Relaxed structures: Ti2Pt3S4Se6

Hydrostatic pressure was applied to Ti2Pt3S4Se6. The atoms and the lattice relaxed at each pressure.

Ti2Pt3S4Se6 (P3m1), relaxed in r2SCAN+D3(BJ) (VASP):
{"group": "P3m1", "cell": {"a": 3.603, "c": 27.684}, "sites": [["Pt", "1a", 0, 0, 0.602], ["Pt", "1a", 0, 0, 0.8055], ["Pt", "1a", 0, 0, 0.9923], ["S", "1b", "1/3", "2/3", 0.2492], ["S", "1b", "1/3", "2/3", 0.4496], ["S", "1b", "1/3", "2/3", 0.8494], ["S", "1c", "2/3", "1/3", 0.3537], ["Se", "1b", "1/3", "2/3", 0.0419], ["Se", "1b", "1/3", "2/3", 0.6513], ["Se", "1c", "2/3", "1/3", 0.1477], ["Se", "1c", "2/3", "1/3", 0.5526], ["Se", "1c", "2/3", "1/3", 0.7567], ["Se", "1c", "2/3", "1/3", 0.9433], ["Ti", "1a", 0, 0, 0.2033], ["Ti", "1a", 0, 0, 0.4014]]}

Ti2Pt3S4Se6 (P3m1), relaxed in rev-vdW-DF2 (Quantum ESPRESSO):
{"group": "P3m1", "cell": {"a": 3.627, "c": 27.098}, "sites": [["Pt", "1a", 0, 0, 0.6034], ["Pt", "1a", 0, 0, 0.8061], ["Pt", "1a", 0, 0, 0.991], ["S", "1b", "1/3", "2/3", 0.2486], ["S", "1b", "1/3", "2/3", 0.4519], ["S", "1b", "1/3", "2/3", 0.8511], ["S", "1c", "2/3", "1/3", 0.3538], ["Se", "1b", "1/3", "2/3", 0.0419], ["Se", "1b", "1/3", "2/3", 0.6541], ["Se", "1c", "2/3", "1/3", 0.1446], ["Se", "1c", "2/3", "1/3", 0.5526], ["Se", "1c", "2/3", "1/3", 0.7558], ["Se", "1c", "2/3", "1/3", 0.9407], ["Ti", "1a", 0, 0, 0.2021], ["Ti", "1a", 0, 0, 0.4023]]}

Ti2Pt3S4Se6 (P3m1), at 2 GPa, relaxed in r2SCAN+D3(BJ) (VASP):
{"group": "P3m1", "cell": {"a": 3.592, "c": 26.435}, "sites": [["Pt", "1a", 0, 0, 0.6039], ["Pt", "1a", 0, 0, 0.8051], ["Pt", "1a", 0, 0, 0.9911], ["S", "1b", "1/3", "2/3", 0.2502], ["S", "1b", "1/3", "2/3", 0.4527], ["S", "1b", "1/3", "2/3", 0.8509], ["S", "1c", "2/3", "1/3", 0.3527], ["Se", "1b", "1/3", "2/3", 0.0429], ["Se", "1b", "1/3", "2/3", 0.6552], ["Se", "1c", "2/3", "1/3", 0.1443], ["Se", "1c", "2/3", "1/3", 0.5522], ["Se", "1c", "2/3", "1/3", 0.7541], ["Se", "1c", "2/3", "1/3", 0.9401], ["Ti", "1a", 0, 0, 0.2024], ["Ti", "1a", 0, 0, 0.4022]]}

Ti2Pt3S4Se6 (P3m1), at 2 GPa, relaxed in rev-vdW-DF2 (Quantum ESPRESSO):
{"group": "P3m1", "cell": {"a": 3.613, "c": 25.997}, "sites": [["Pt", "1a", 0, 0, 0.6044], ["Pt", "1a", 0, 0, 0.8046], ["Pt", "1a", 0, 0, 0.9911], ["S", "1b", "1/3", "2/3", 0.2503], ["S", "1b", "1/3", "2/3", 0.4548], ["S", "1b", "1/3", "2/3", 0.8516], ["S", "1c", "2/3", "1/3", 0.3527], ["Se", "1b", "1/3", "2/3", 0.0441], ["Se", "1b", "1/3", "2/3", 0.657], ["Se", "1c", "2/3", "1/3", 0.1422], ["Se", "1c", "2/3", "1/3", 0.5514], ["Se", "1c", "2/3", "1/3", 0.7523], ["Se", "1c", "2/3", "1/3", 0.9387], ["Ti", "1a", 0, 0, 0.2019], ["Ti", "1a", 0, 0, 0.4029]]}

Ti2Pt3S4Se6 (P3m1), at 4 GPa, relaxed in r2SCAN+D3(BJ) (VASP):
{"group": "P3m1", "cell": {"a": 3.58, "c": 25.69}, "sites": [["Pt", "1a", 0, 0, 0.6048], ["Pt", "1a", 0, 0, 0.8043], ["Pt", "1a", 0, 0, 0.9908], ["S", "1b", "1/3", "2/3", 0.2511], ["S", "1b", "1/3", "2/3", 0.4548], ["S", "1b", "1/3", "2/3", 0.8514], ["S", "1c", "2/3", "1/3", 0.3521], ["Se", "1b", "1/3", "2/3", 0.0439], ["Se", "1b", "1/3", "2/3", 0.6575], ["Se", "1c", "2/3", "1/3", 0.1425], ["Se", "1c", "2/3", "1/3", 0.5517], ["Se", "1c", "2/3", "1/3", 0.752], ["Se", "1c", "2/3", "1/3", 0.9383], ["Ti", "1a", 0, 0, 0.202], ["Ti", "1a", 0, 0, 0.4028]]}

Ti2Pt3S4Se6 (P3m1), at 4 GPa, relaxed in rev-vdW-DF2 (Quantum ESPRESSO):
{"group": "P3m1", "cell": {"a": 3.597, "c": 25.377}, "sites": [["Pt", "1a", 0, 0, 0.6046], ["Pt", "1a", 0, 0, 0.8039], ["Pt", "1a", 0, 0, 0.9911], ["S", "1b", "1/3", "2/3", 0.2516], ["S", "1b", "1/3", "2/3", 0.4564], ["S", "1b", "1/3", "2/3", 0.8521], ["S", "1c", "2/3", "1/3", 0.3519], ["Se", "1b", "1/3", "2/3", 0.0454], ["Se", "1b", "1/3", "2/3", 0.6585], ["Se", "1c", "2/3", "1/3", 0.1411], ["Se", "1c", "2/3", "1/3", 0.5503], ["Se", "1c", "2/3", "1/3", 0.7504], ["Se", "1c", "2/3", "1/3", 0.9373], ["Ti", "1a", 0, 0, 0.2021], ["Ti", "1a", 0, 0, 0.4031]]}

Ti2Pt3S4Se6 (P3m1), at 8 GPa, relaxed in r2SCAN+D3(BJ) (VASP):
{"group": "P3m1", "cell": {"a": 3.554, "c": 24.776}, "sites": [["Pt", "1a", 0, 0, 0.6053], ["Pt", "1a", 0, 0, 0.8037], ["Pt", "1a", 0, 0, 0.9907], ["S", "1b", "1/3", "2/3", 0.2526], ["S", "1b", "1/3", "2/3", 0.4571], ["S", "1b", "1/3", "2/3", 0.8526], ["S", "1c", "2/3", "1/3", 0.3509], ["Se", "1b", "1/3", "2/3", 0.0457], ["Se", "1b", "1/3", "2/3", 0.6598], ["Se", "1c", "2/3", "1/3", 0.1404], ["Se", "1c", "2/3", "1/3", 0.5502], ["Se", "1c", "2/3", "1/3", 0.7495], ["Se", "1c", "2/3", "1/3", 0.9363], ["Ti", "1a", 0, 0, 0.2019], ["Ti", "1a", 0, 0, 0.403]]}

Ti2Pt3S4Se6 (P3m1), at 8 GPa, relaxed in rev-vdW-DF2 (Quantum ESPRESSO):
{"group": "P3m1", "cell": {"a": 3.564, "c": 24.659}, "sites": [["Pt", "1a", 0, 0, 0.6043], ["Pt", "1a", 0, 0, 0.8036], ["Pt", "1a", 0, 0, 0.9914], ["S", "1b", "1/3", "2/3", 0.2534], ["S", "1b", "1/3", "2/3", 0.4581], ["S", "1b", "1/3", "2/3", 0.8533], ["S", "1c", "2/3", "1/3", 0.3506], ["Se", "1b", "1/3", "2/3", 0.0473], ["Se", "1b", "1/3", "2/3", 0.6599], ["Se", "1c", "2/3", "1/3", 0.14], ["Se", "1c", "2/3", "1/3", 0.5484], ["Se", "1c", "2/3", "1/3", 0.7483], ["Se", "1c", "2/3", "1/3", 0.9359], ["Ti", "1a", 0, 0, 0.2026], ["Ti", "1a", 0, 0, 0.403]]}
